Hexagonal Ag6ZnGa from first principles

Ag6ZnGa was derived from Cu6ZnGa (P-6m2) by replacing Cu by Ag.

VASP relaxed the cell in r2SCAN, with PBE PAW potentials (Zn, Ga_d, Ag), a 500 eV cutoff, Gaussian smearing of 0.1 eV. That geometry also served for the hybrid HSE06 (VASP) and RPA@r2SCAN (VASP). A copy was also relaxed with PBEsol (GPAW).

Computing times, on virtual CPUs of a shared Intel Xeon server
Method | k-points | One run
r2SCAN (VASP) | 8×8×9 | not given
r2SCAN (GPAW) | 8×8×9 | 2.5 min on 8 CPUs
PBEsol (GPAW) | 8×8×9 | 1.7 min on 8 CPUs
HSE06 (VASP) | 6×6×8 | not given
RPA@r2SCAN (VASP) | n/a | not given
One run is the wall time to compute the 8-atom cell from scratch, at fixed geometry with those k-points, plus any analysis of its bands, orbitals and charges, which differs between methods. HSE06 (VASP) takes its exact exchange from every second k-point along each axis. The RPA's time for a cell covers about twenty starts of its program, on the primitive cell and several k-meshes, which count as one run.

The RPA's numerical error is about 5 meV per atom in a crystal with a clear gap and 15 in one without, or at times three times that, so it doesn't resolve smaller differences. HSE06 tends to make a metal's bands too wide and its moments too large, so a GGA is often nearer to measurement. The density of states is a broadened average over interpolated bands, and can be 20% or more from the value at the Fermi level itself. The k-mesh alone can make changes of about 3% in the density of states, so its trend here is hardly resolved.

Hexagonal, P-6m2 (No. 187), with a = 5.743 Å, c = 4.674 Å
Ag 3j (0.1652, 0.3304, 0), 3k (0.5020, 0.0039, 1/2)
Zn 1e (2/3, 1/3, 0)
Ga 1b (0, 0, 1/2)

At 0 K, the machine-learned potential PET-OMAD-S finds no imaginary vibration in a supercell of 64 atoms.

Formation energy (eV/atom): r2SCAN gives 0.004, PBEsol gives −0.041, RPA@r2SCAN gives −0.026
Volume per atom (Å³): r2SCAN gives 16.69, PBEsol gives 16.13
Density of states at E_F (states/eV per atom): r2SCAN gives 0.31, HSE06 gives 0.21, PBEsol gives 0.31

It has no band gap in r2SCAN. It has none in HSE06 either. SOGGA11 in the program VASP disagrees on the volume per atom, giving 17.90 Å³.